Monoclinic Ti2V2CN3 from first principles

Ti2V2CN3 was built from Nb2V2CN3 (Pm; itself made from NbN by substitution) by replacing Nb by Ti.

How was it computed?
Structure relaxed by r2SCAN in our DFT code. Also run on that structure: the hybrid HSE06 (our DFT code). Relaxed separately: PBEsol (our DFT code) and the machine-learned potential PET-MAD-S 1.6.

Computing times, on virtual CPUs of a shared Intel Xeon server
Method | k-points | One run
r2SCAN (our DFT code) | 8×13×8 | 1.9 min on 2 CPUs
r2SCAN (VASP) | 8×13×8 | not given
PBEsol (our DFT code) | 8×13×8 | 2.6 min on 1 CPU
r2SCAN+rVV10 (our DFT code) | 8×13×8 | 2.9 min on 1 CPU
HSE06 (our DFT code) | 7×11×7 | 3 min on 4 CPUs
HISS (our DFT code) | 7×11×7 | 6.1 min on 4 CPUs
PET-MAD-S 1.6 | n/a | under 1 s on 1 CPU
One run is the wall time to compute the 8-atom cell from scratch, at fixed geometry with those k-points, plus any analysis of its bands, orbitals and charges, which differs between methods.

The formation energy's elemental references include diamond-cubic C. HSE06 tends to make a metal's bands too wide and its moments too large, so a GGA is often nearer to measurement. The density of states is a broadened average over interpolated bands, and can be 20% or more from the value at the Fermi level itself.

Where are the atoms?
The crystal is monoclinic (Pm). Its primitive cell in POSCAR format:
Ti2V2CN3
1.0
5.1476 0 -0.0235
0 2.9505 0
-1.7379 0 4.8356
C N V Ti
1 3 2 2
Direct
0.0008 0.5 0.4993
0.0005 0 0.0008
0.4952 0.5 0.9946
0.5042 0 0.5083
0.2277 0 0.7437
0.772 0.5 0.7423
0.2491 0.5 0.2626
0.7504 0 0.2485

What is known of its stability?
At 0 K, PBEsol finds an imaginary vibration in a supercell of 128 atoms, which may only come from too few k-points.

What does the calculation predict?
Property | r2SCAN | HSE06 | PBEsol | PET-MAD-S 1.6
Formation energy (eV/atom) | −1.406 | n/a | −1.373 | −1.433
Volume per atom (Å³) | 9.17 | n/a | 8.97 | 9.20
Bulk modulus (GPa) | n/a | n/a | 309 | 266
Density of states at E_F (states/eV per atom) | 0.34 | 0.22 | 0.38 | n/a
Shear modulus (GPa) | n/a | n/a | 207 | 158
Debye temperature from elasticity (K) | n/a | n/a | 945 | 832
Highest phonon at Γ (cm⁻¹) | n/a | n/a | 741 | 687

It has no band gap in r2SCAN, and the states at the Fermi level are mainly V d and Ti d. It has none in HSE06 or HISS either.